CaPbTl2Se2I2 (R3m)

This crystal was derived from CaTlSeBr (R3m) by making a 1 + 1 superlattice of Ca and Pb (0001) planes (on the ordered crystal's own axes), then replacing Br by I.

How was it computed?
r2SCAN+rVV10: meta-GGA DFT (VASP), gave the structure
HSE06: hybrid DFT (VASP), at the r2SCAN+rVV10 geometry
rev-vdW-DF2: plane-wave DFT (VASP), relaxed for itself

Computing times, on virtual CPUs of a shared Intel Xeon server
Method | k-points | One run
r2SCAN+rVV10 (VASP) | 7×7×7 | 3.3 min on 8 CPUs
rev-vdW-DF2 (VASP) | 7×7×7 | 2.1 min on 8 CPUs
r2SCAN+rVV10 (VASP, second run) | 7×7×7 | 16 min on 2 CPUs
mTASK (VASP) | 7×7×7 | 33 min on 2 CPUs
HSE06 (VASP) | 4×4×4 | 16 min on 16 CPUs
PBE0 (VASP) | 4×4×4 | 16 min on 16 CPUs
One run is the wall time to compute the 8-atom cell from scratch, at fixed geometry with those k-points, plus any analysis of its bands, orbitals and charges, which differs between methods.

Spin-orbit coupling is left out of the properties listed below, though the crystal holds I, Pb and Tl. The formation energy's elemental references include the I2 molecule.

What does the calculation predict?
Property | r2SCAN+rVV10 | HSE06 | rev-vdW-DF2
Band gap (eV) | 1.35 | 1.64 | 1.08
Formation energy (eV/atom) | −1.143 | n/a | −1.038
Volume per atom (Å³) | 34.30 | n/a | 34.47
Harmonic-mean electron mass (m_e) | 0.569 | n/a | n/a

In r2SCAN+rVV10 the gap is indirect; the conduction edge is mainly Tl p and Pb p. mTASK in the program VASP disagrees on the band gap, giving 2.56 eV. PBE0 typically makes a semiconductor's gap 0.5 eV too wide. The hybrid PBE0 in the program VASP disagrees on the band gap, giving 2.24 eV.

Where are the atoms?
The crystal is trigonal (R3m). Its primitive cell in POSCAR format:
CaPbTl2Se2I2
1.0
0 2.19 -3.7932
0 4.38 0
16.5142 -2.19 -1.2644
Pb Ca Se I Tl
1 1 2 2 2
Direct
0.9013 0.1975 0.2962
0.4011 0.1978 0.7966
0.202 0.5959 0.3939
0.7056 0.5889 0.8833
0.6116 0.7768 0.1652
0.1085 0.783 0.6746
0.9997 0.0005 0.0008
0.4974 0.0052 0.5078